Relaxed structures: MgTiO3

One point defect at a time was put into MgTiO3: O vacancy (4-fold site); O vacancy (5-fold site). The perfect cell has 30 atoms. Its lattice was held, and the atoms relaxed.

MgTiO3 (C2/m), relaxed in RPBE (SIESTA):
{"group": "C2/m", "cell": {"a": 11.396, "b": 3.0, "c": 6.715, "beta": 104.33}, "sites": [["Mg", "4i", 0.1398, 0, 0.832], ["O", "4i", 0.0152, 0.5, 0.7892], ["O", "4i", 0.153, 0, 0.5165], ["O", "4i", 0.2053, 0, 0.1562], ["Ti", "4i", 0.1418, 0.5, 0.326]]}

A neutral O vacancy (4-fold site) in MgTiO3 (C2/m), 30-atom cell, relaxed in r2SCAN (our DFT code):
29
Lattice="0 1.6523 6.3485 -4.4168 5.5857 0.0066 -4.4168 -5.5857 -0.0066" pbc="T T T"
O -5.918 -2.055 0.988
O -2.945 -1.994 0.985
Mg -2.945 1.838 0.981
O -4.388 3.531 0.995
Mg -4.42 -3.737 1.085
Mg -5.886 1.849 1.091
O -7.361 0.57 1.343
O -4.404 0.569 1.37
O -1.485 0.569 1.37
Ti -7.361 -1.044 2.033
Ti -4.411 -1.05 2.064
Ti -1.478 -1.05 2.064
O -4.409 -3.069 3.046
O -5.897 2.517 3.053
O -5.901 -0.907 3.294
O -2.945 -0.863 3.299
O -4.405 4.678 3.301
Ti -7.361 2.699 4.304
Ti -4.437 2.717 4.311
Ti -1.453 2.717 4.311
O -7.361 1.099 5.022
O -4.399 1.09 4.978
O -1.49 1.09 4.978
Mg -5.877 -0.19 5.255
Mg -2.945 -0.19 5.273
O -2.945 3.665 5.339
Mg -4.429 5.396 5.261
O -4.408 -1.879 5.386
O -5.898 3.706 5.393

A neutral O vacancy (4-fold site) in MgTiO3 (C2/m), 30-atom cell, relaxed in PBEsol (our DFT code):
29
Lattice="0 1.6407 6.3507 -4.405 5.5818 -0.0026 -4.405 -5.5818 0.0026" pbc="T T T"
O -5.9 -2.065 0.996
O -2.937 -2.009 0.994
Mg -2.937 1.829 0.977
O -4.378 3.517 0.994
Mg -4.409 -3.74 1.086
Mg -5.869 1.842 1.083
O -7.342 0.554 1.347
O -4.394 0.552 1.367
O -1.479 0.552 1.367
Ti -7.342 -1.056 2.041
Ti -4.402 -1.062 2.068
Ti -1.471 -1.062 2.068
O -4.401 -3.076 3.053
O -5.877 2.506 3.05
O -5.884 -0.921 3.304
O -2.937 -0.876 3.308
O -4.394 4.66 3.302
Ti -7.342 2.699 4.288
Ti -4.44 2.726 4.315
Ti -1.433 2.726 4.315
O -7.342 1.109 5.027
O -4.387 1.099 4.976
O -1.487 1.099 4.976
Mg -5.863 -0.189 5.265
Mg -2.937 -0.191 5.28
O -2.937 3.664 5.328
Mg -4.415 5.393 5.262
O -4.401 -1.877 5.388
O -5.878 3.704 5.386

A neutral O vacancy (4-fold site) in MgTiO3 (C2/m), 30-atom cell, relaxed in RPBE (SIESTA):
29
Lattice="0 1.6699 6.5044 -4.4997 5.6978 -0.007 -4.4997 -5.6978 0.007" pbc="T T T"
O -6.033 -2.118 1.03
O -3 -2.055 1.034
Mg -3 1.861 0.98
O -4.467 3.58 1.022
Mg -4.502 -3.817 1.111
Mg -5.997 1.881 1.104
O -7.5 0.542 1.381
O -4.489 0.545 1.411
O -1.511 0.545 1.411
Ti -7.5 -1.078 2.095
Ti -4.493 -1.075 2.14
Ti -1.507 -1.074 2.14
O -4.491 -3.141 3.145
O -6.009 2.557 3.138
O -6.013 -0.944 3.367
O -3 -0.884 3.375
O -4.487 4.754 3.36
Ti -7.5 2.74 4.382
Ti -4.532 2.769 4.406
Ti -1.468 2.769 4.406
O -7.5 1.143 5.141
O -4.479 1.135 5.092
O -1.521 1.135 5.092
Mg -5.986 -0.199 5.398
Mg -3 -0.199 5.423
O -3 3.743 5.442
Mg -4.513 5.499 5.391
O -4.495 -1.909 5.516
O -6.004 3.789 5.509

A neutral O vacancy (5-fold site) in MgTiO3 (C2/m), 30-atom cell, relaxed in RPBE (SIESTA):
29
Lattice="0 1.6699 6.5044 -4.4997 5.6978 -0.007 -4.4997 -5.6978 0.007" pbc="T T T"
O -5.981 -2.078 1.025
O -3.019 -2.078 1.025
Mg -4.5 -3.849 1.094
Mg -6.03 1.853 1.095
Mg -2.969 1.853 1.095
O -7.507 0.512 1.343
O -1.493 0.512 1.343
O -4.5 0.541 1.379
Ti -4.5 -1.079 2.1
Ti -7.431 -1.045 2.184
Ti -1.569 -1.045 2.184
O -4.5 -3.161 3.143
O -5.988 2.576 3.124
O -3.012 2.576 3.124
O -4.5 4.792 3.285
O -5.958 -0.883 3.4
O -3.041 -0.883 3.4
Ti -7.504 2.744 4.369
Ti -4.5 2.737 4.4
Ti -1.496 2.744 4.369
O -7.499 1.135 5.105
O -1.5 1.135 5.105
O -4.5 1.142 5.151
Mg -6 -0.2 5.437
Mg -3 -0.2 5.437
Mg -4.5 5.488 5.358
O -4.5 -1.968 5.499
O -5.976 3.774 5.492
O -3.023 3.774 5.492
